Relaxed structures: TiPt3

In TiPt3, one Pt atom in 24 (site 1 of 2) was replaced by Ga, Pb or Bi. All runs used one cell of 32 atoms, in which the atoms and the lattice relaxed.

Ga substituting for Pt (site 1 of 2) in TiPt3 (P63/mmc), 1 in 24, relaxed in r2SCAN:
{"group": "C2/m", "cell": {"a": 9.581, "b": 5.551, "c": 18.143, "beta": 91.06}, "sites": [["Ga", "2b", 0, 0.5, 0], ["Pt", "2d", 0, 0.5, 0.5], ["Pt", "4e", 0.25, 0.25, 0], ["Pt", "4f", 0.25, 0.25, 0.5], ["Pt", "4i", 0.0081, 0.5, 0.7501], ["Pt", "4i", 0.1634, 0, 0.3749], ["Pt", "4i", 0.1759, 0, 0.8742], ["Pt", "8j", 0.0703, 0.2534, 0.1216], ["Pt", "8j", 0.0871, 0.2491, 0.6253], ["Pt", "8j", 0.2407, 0.2493, 0.2493], ["Ti", "2a", 0, 0, 0], ["Ti", "2c", 0, 0, 0.5], ["Ti", "4i", 0.0081, 0, 0.7489], ["Ti", "4i", 0.1624, 0.5, 0.3759], ["Ti", "4i", 0.1804, 0.5, 0.8708]]}

Ga substituting for Pt (site 1 of 2) in TiPt3 (P63/mmc), 1 in 24, relaxed in PBEsol:
{"group": "C2/m", "cell": {"a": 9.533, "b": 5.519, "c": 18.037, "beta": 90.86}, "sites": [["Ga", "2b", 0, 0.5, 0], ["Pt", "2d", 0, 0.5, 0.5], ["Pt", "4e", 0.25, 0.25, 0], ["Pt", "4f", 0.25, 0.25, 0.5], ["Pt", "4i", 0.0065, 0.5, 0.7499], ["Pt", "4i", 0.1641, 0, 0.3749], ["Pt", "4i", 0.1742, 0, 0.8745], ["Pt", "8j", 0.0724, 0.253, 0.1224], ["Pt", "8j", 0.0865, 0.2494, 0.6252], ["Pt", "8j", 0.2425, 0.2495, 0.2495], ["Ti", "2a", 0, 0, 0], ["Ti", "2c", 0, 0, 0.5], ["Ti", "4i", 0.0065, 0, 0.7492], ["Ti", "4i", 0.1632, 0.5, 0.3758], ["Ti", "4i", 0.1778, 0.5, 0.871]]}

Ga substituting for Pt (site 1 of 2) in TiPt3 (P63/mmc), 1 in 24, relaxed in HSE06:
{"group": "C2/m", "cell": {"a": 9.55, "b": 5.538, "c": 18.088, "beta": 91.33}, "sites": [["Ga", "2b", 0, 0.5, 0], ["Pt", "2d", 0, 0.5, 0.5], ["Pt", "4e", 0.25, 0.25, 0], ["Pt", "4f", 0.25, 0.25, 0.5], ["Pt", "4i", 0.0099, 0.5, 0.75], ["Pt", "4i", 0.1624, 0, 0.3749], ["Pt", "4i", 0.1781, 0, 0.8737], ["Pt", "8j", 0.068, 0.2535, 0.1214], ["Pt", "8j", 0.088, 0.249, 0.6253], ["Pt", "8j", 0.2387, 0.2491, 0.2494], ["Ti", "2a", 0, 0, 0], ["Ti", "2c", 0, 0, 0.5], ["Ti", "4i", 0.0102, 0, 0.7487], ["Ti", "4i", 0.1613, 0.5, 0.3762], ["Ti", "4i", 0.1837, 0.5, 0.8703]]}

Pb substituting for Pt (site 1 of 2) in TiPt3 (P63/mmc), 1 in 24, relaxed in r2SCAN:
{"group": "C2/m", "cell": {"a": 9.656, "b": 5.563, "c": 18.308, "beta": 90.54}, "sites": [["Pb", "2b", 0, 0.5, 0], ["Pt", "2d", 0, 0.5, 0.5], ["Pt", "4e", 0.25, 0.25, 0], ["Pt", "4f", 0.25, 0.25, 0.5], ["Pt", "4i", 0.0009, 0.5, 0.7454], ["Pt", "4i", 0.1652, 0, 0.3761], ["Pt", "4i", 0.1734, 0, 0.8738], ["Pt", "8j", 0.0756, 0.2461, 0.1304], ["Pt", "8j", 0.0851, 0.2495, 0.6231], ["Pt", "8j", 0.2488, 0.2515, 0.253], ["Ti", "2a", 0, 0, 0], ["Ti", "2c", 0, 0, 0.5], ["Ti", "4i", 0.0034, 0, 0.747], ["Ti", "4i", 0.1641, 0.5, 0.3776], ["Ti", "4i", 0.1815, 0.5, 0.8656]]}

Pb substituting for Pt (site 1 of 2) in TiPt3 (P63/mmc), 1 in 24, relaxed in PBEsol:
{"group": "C2/m", "cell": {"a": 9.604, "b": 5.533, "c": 18.191, "beta": 90.39}, "sites": [["Pb", "2b", 0, 0.5, 0], ["Pt", "2d", 0, 0.5, 0.5], ["Pt", "4e", 0.25, 0.25, 0], ["Pt", "4f", 0.25, 0.25, 0.5], ["Pt", "4i", 0.0004, 0.5, 0.7459], ["Pt", "4i", 0.1657, 0, 0.3761], ["Pt", "4i", 0.1716, 0, 0.8739], ["Pt", "8j", 0.0776, 0.2464, 0.1302], ["Pt", "8j", 0.0847, 0.2498, 0.6233], ["Pt", "8j", 0.2494, 0.2514, 0.2529], ["Ti", "2a", 0, 0, 0], ["Ti", "2c", 0, 0, 0.5], ["Ti", "4i", 0.0022, 0, 0.747], ["Ti", "4i", 0.1649, 0.5, 0.3774], ["Ti", "4i", 0.1781, 0.5, 0.8662]]}

Pb substituting for Pt (site 1 of 2) in TiPt3 (P63/mmc), 1 in 24, relaxed in HSE06:
{"group": "C2/m", "cell": {"a": 9.619, "b": 5.544, "c": 18.272, "beta": 90.83}, "sites": [["Pb", "2b", 0, 0.5, 0], ["Pt", "2d", 0, 0.5, 0.5], ["Pt", "4e", 0.25, 0.25, 0], ["Pt", "4f", 0.25, 0.25, 0.5], ["Pt", "4i", 0.0022, 0.5, 0.7448], ["Pt", "4i", 0.1644, 0, 0.3762], ["Pt", "4i", 0.1757, 0, 0.8731], ["Pt", "8j", 0.0729, 0.2462, 0.1303], ["Pt", "8j", 0.0861, 0.2495, 0.6229], ["Pt", "8j", 0.2472, 0.2512, 0.2533], ["Ti", "2a", 0, 0, 0], ["Ti", "2c", 0, 0, 0.5], ["Ti", "4i", 0.0053, 0, 0.7471], ["Ti", "4i", 0.1628, 0.5, 0.3779], ["Ti", "4i", 0.1857, 0.5, 0.8649]]}

Bi substituting for Pt (site 1 of 2) in TiPt3 (P63/mmc), 1 in 24, relaxed in r2SCAN:
{"group": "C2/m", "cell": {"a": 9.676, "b": 5.557, "c": 18.356, "beta": 90.54}, "sites": [["Bi", "2b", 0, 0.5, 0], ["Pt", "2d", 0, 0.5, 0.5], ["Pt", "4e", 0.25, 0.25, 0], ["Pt", "4f", 0.25, 0.25, 0.5], ["Pt", "4i", 0.0007, 0.5, 0.7447], ["Pt", "4i", 0.1649, 0, 0.3765], ["Pt", "4i", 0.1737, 0, 0.8735], ["Pt", "8j", 0.0757, 0.245, 0.1319], ["Pt", "8j", 0.0852, 0.2496, 0.6226], ["Pt", "8j", 0.2494, 0.252, 0.254], ["Ti", "2a", 0, 0, 0], ["Ti", "2c", 0, 0, 0.5], ["Ti", "4i", 0.0036, 0, 0.7465], ["Ti", "4i", 0.1638, 0.5, 0.3778], ["Ti", "4i", 0.1843, 0.5, 0.8645]]}

Bi substituting for Pt (site 1 of 2) in TiPt3 (P63/mmc), 1 in 24, relaxed in PBEsol:
{"group": "C2/m", "cell": {"a": 9.623, "b": 5.529, "c": 18.229, "beta": 90.25}, "sites": [["Bi", "2b", 0, 0.5, 0], ["Pt", "2d", 0, 0.5, 0.5], ["Pt", "4e", 0.25, 0.25, 0], ["Pt", "4f", 0.25, 0.25, 0.5], ["Pt", "4i", 0.0006, 0.5, 0.2546], ["Pt", "4i", 0.166, 0, 0.3765], ["Pt", "4i", 0.1704, 0, 0.8736], ["Pt", "8j", 0.0794, 0.2454, 0.1315], ["Pt", "8j", 0.0842, 0.2499, 0.6229], ["Pt", "8j", 0.2492, 0.2482, 0.7462], ["Ti", "2a", 0, 0, 0], ["Ti", "2c", 0, 0, 0.5], ["Ti", "4i", 0.0016, 0, 0.7466], ["Ti", "4i", 0.1652, 0.5, 0.3776], ["Ti", "4i", 0.1787, 0.5, 0.8652]]}

Bi substituting for Pt (site 1 of 2) in TiPt3 (P63/mmc), 1 in 24, relaxed in HSE06:
{"group": "C2/m", "cell": {"a": 9.652, "b": 5.537, "c": 18.311, "beta": 90.8}, "sites": [["Bi", "2b", 0, 0.5, 0], ["Pt", "2d", 0, 0.5, 0.5], ["Pt", "4e", 0.25, 0.25, 0], ["Pt", "4f", 0.25, 0.25, 0.5], ["Pt", "4i", 0.0018, 0.5, 0.744], ["Pt", "4i", 0.1641, 0, 0.3765], ["Pt", "4i", 0.1761, 0, 0.8732], ["Pt", "8j", 0.0729, 0.2452, 0.1319], ["Pt", "8j", 0.0861, 0.2496, 0.6224], ["Pt", "8j", 0.2479, 0.2518, 0.2543], ["Ti", "2a", 0, 0, 0], ["Ti", "2c", 0, 0, 0.5], ["Ti", "4i", 0.0055, 0, 0.7466], ["Ti", "4i", 0.1622, 0.5, 0.3781], ["Ti", "4i", 0.1899, 0.5, 0.8639]]}
